Relaxed structures: TaMoNiAl

Films of TaMoNiAl with (110) faces were cut to different thicknesses. Each has the bulk's composition, and bare surfaces. The in-plane lattice was held at the bulk's, and all atoms relaxed.

The (110) surface of TaMoNiAl (F-43m), 4.3 Å film, relaxed in r2SCAN:
8
Lattice="6.1659 0 0 0 4.3599 0 0 0 15.1695" pbc="T T F"
Mo 1.452 0 6.37
Al 6.083 2.18 6.581
Ni 4.641 0 6.714
Ta 3.239 2.18 6.662
Ta 0.156 0 8.508
Ni 1.558 2.18 8.455
Al 3 0 8.589
Mo 4.535 2.18 8.799

The (110) surface of TaMoNiAl (F-43m), 4.3 Å film, relaxed in PBEsol:
8
Lattice="6.1362 0 0 0 4.3389 0 0 0 15.1695" pbc="T T F"
Mo 1.447 0 6.401
Al 6.057 2.169 6.572
Ni 4.62 0 6.702
Ta 3.216 2.169 6.657
Ta 0.148 0 8.512
Ni 1.552 2.169 8.468
Al 2.989 0 8.598
Mo 4.515 2.169 8.769

The (110) surface of TaMoNiAl (F-43m), 4.3 Å film, relaxed in r2SCAN+rVV10:
8
Lattice="6.1501 0 0 0 4.3488 0 0 0 15.1695" pbc="T T F"
Mo 1.451 0 6.37
Al 6.067 2.174 6.577
Ni 4.629 0 6.716
Ta 3.228 2.174 6.657
Ta 0.153 0 8.513
Ni 1.554 2.174 8.454
Al 2.992 0 8.593
Mo 4.526 2.174 8.799

The (110) surface of TaMoNiAl (F-43m), 6.5 Å film, relaxed in r2SCAN:
12
Lattice="6.1659 0 0 0 4.3599 0 0 0 17.3389" pbc="T T F"
Mo 1.501 0 6.43
Ta 3.12 2.18 6.534
Al 6.135 2.18 6.502
Ni 4.638 0 6.69
Ta 0.084 0 8.669
Al 3.015 0 8.669
Ni 1.597 2.18 8.669
Mo 4.593 2.18 8.669
Ni 4.638 0 10.649
Ta 3.12 2.18 10.805
Al 6.135 2.18 10.837
Mo 1.501 0 10.908

The (110) surface of TaMoNiAl (F-43m), 6.5 Å film, relaxed in PBEsol:
12
Lattice="6.1362 0 0 0 4.3389 0 0 0 17.3389" pbc="T T F"
Mo 1.502 0 6.443
Al 6.102 2.169 6.494
Ta 3.094 2.169 6.56
Ni 4.616 0 6.702
Ta 0.098 0 8.669
Al 3.001 0 8.669
Ni 1.581 2.169 8.669
Mo 4.578 2.169 8.669
Ni 4.616 0 10.637
Ta 3.094 2.169 10.779
Al 6.102 2.169 10.845
Mo 1.502 0 10.896

The (110) surface of TaMoNiAl (F-43m), 6.5 Å film, relaxed in r2SCAN+rVV10:
12
Lattice="6.1501 0 0 0 4.3488 0 0 0 17.3389" pbc="T T F"
Mo 1.497 0 6.432
Ta 3.113 2.174 6.535
Al 6.117 2.174 6.498
Ni 4.627 0 6.692
Ta 0.084 0 8.669
Al 3.009 0 8.669
Ni 1.592 2.174 8.669
Mo 4.583 2.174 8.669
Ni 4.627 0 10.647
Ta 3.113 2.174 10.804
Al 6.117 2.174 10.841
Mo 1.497 0 10.907

The (110) surface of TaMoNiAl (F-43m), 8.7 Å film, relaxed in r2SCAN:
16
Lattice="6.1659 0 0 0 4.3599 0 0 0 19.5084" pbc="T T F"
Mo 1.496 0 6.396
Al 6.13 2.18 6.522
Ta 3.142 2.18 6.56
Ni 4.622 0 6.673
Ta 0.04 0 8.601
Al 3.045 0 8.602
Ni 1.573 2.18 8.629
Mo 4.616 2.18 8.69
Mo 1.533 0 10.819
Ni 4.656 0 10.879
Ta 3.123 2.18 10.907
Al 6.128 2.18 10.907
Ni 1.539 2.18 12.835
Ta 0.059 0 12.948
Al 3.047 0 12.987
Mo 4.579 2.18 13.113

The (110) surface of TaMoNiAl (F-43m), 8.7 Å film, relaxed in PBEsol:
16
Lattice="6.1362 0 0 0 4.3389 0 0 0 19.5084" pbc="T T F"
Mo 1.495 0 6.425
Al 6.102 2.169 6.519
Ta 3.116 2.169 6.582
Ni 4.6 0 6.686
Ta 0.044 0 8.611
Al 3.029 0 8.617
Ni 1.565 2.169 8.644
Mo 4.593 2.169 8.687
Mo 1.525 0 10.822
Ni 4.633 0 10.864
Ta 3.112 2.169 10.897
Al 6.097 2.169 10.891
Ni 1.531 2.169 12.822
Ta 0.048 0 12.927
Al 3.034 0 12.989
Mo 4.563 2.169 13.083

The (110) surface of TaMoNiAl (F-43m), 8.7 Å film, relaxed in r2SCAN+rVV10:
16
Lattice="6.1501 0 0 0 4.3488 0 0 0 19.5084" pbc="T T F"
Mo 1.491 0 6.401
Al 6.112 2.174 6.521
Ta 3.134 2.174 6.562
Ni 4.611 0 6.679
Ta 0.04 0 8.606
Al 3.038 0 8.606
Ni 1.569 2.174 8.632
Mo 4.605 2.174 8.691
Mo 1.53 0 10.817
Ni 4.644 0 10.877
Ta 3.115 2.174 10.902
Al 6.113 2.174 10.903
Ni 1.536 2.174 12.829
Ta 0.059 0 12.947
Al 3.037 0 12.987
Mo 4.566 2.174 13.107

The (110) surface of TaMoNiAl (F-43m), 10.8 Å film, relaxed in r2SCAN:
20
Lattice="6.1659 0 0 0 4.3599 0 0 0 21.6778" pbc="T T F"
Mo 1.49 0 6.419
Ta 3.126 2.18 6.529
Al 6.128 2.18 6.499
Ni 4.631 0 6.668
Ta 0.037 0 8.634
Al 3.049 0 8.626
Ni 1.572 2.18 8.629
Mo 4.614 2.18 8.658
Mo 1.548 0 10.839
Ni 4.637 0 10.839
Al 0.006 2.18 10.839
Ta 3.093 2.18 10.839
Ta 0.037 0 13.044
Ni 1.572 2.18 13.049
Mo 4.614 2.18 13.02
Al 3.049 0 13.052
Ni 4.631 0 15.01
Ta 3.126 2.18 15.149
Al 6.128 2.18 15.179
Mo 1.49 0 15.259

The (110) surface of TaMoNiAl (F-43m), 10.8 Å film, relaxed in PBEsol:
20
Lattice="6.1362 0 0 0 4.3389 0 0 0 21.6778" pbc="T T F"
Mo 1.493 0 6.449
Al 6.098 2.169 6.505
Ta 3.094 2.169 6.559
Ni 4.604 0 6.69
Ta 0.045 0 8.644
Al 3.035 0 8.644
Ni 1.562 2.169 8.646
Mo 4.593 2.169 8.665
Mo 1.543 0 10.839
Ni 4.621 0 10.839
Al 0.003 2.169 10.839
Ta 3.074 2.169 10.839
Ta 0.045 0 13.034
Al 3.035 0 13.034
Ni 1.562 2.169 13.031
Mo 4.593 2.169 13.013
Ni 4.604 0 14.988
Ta 3.094 2.169 15.118
Mo 1.493 0 15.229
Al 6.098 2.169 15.173

The (110) surface of TaMoNiAl (F-43m), 10.8 Å film, relaxed in r2SCAN+rVV10:
20
Lattice="6.1501 0 0 0 4.3488 0 0 0 21.6778" pbc="T T F"
Mo 1.486 0 6.427
Ta 3.117 2.174 6.533
Al 6.11 2.174 6.501
Ni 4.62 0 6.676
Ta 0.036 0 8.64
Al 3.042 0 8.631
Ni 1.567 2.174 8.634
Mo 4.603 2.174 8.663
Mo 1.545 0 10.839
Ni 4.626 0 10.839
Al 0.007 2.174 10.839
Ta 3.085 2.174 10.839
Ta 0.036 0 13.038
Al 3.042 0 13.047
Ni 1.567 2.174 13.044
Mo 4.603 2.174 13.015
Ni 4.62 0 15.002
Ta 3.117 2.174 15.145
Al 6.11 2.174 15.177
Mo 1.486 0 15.251
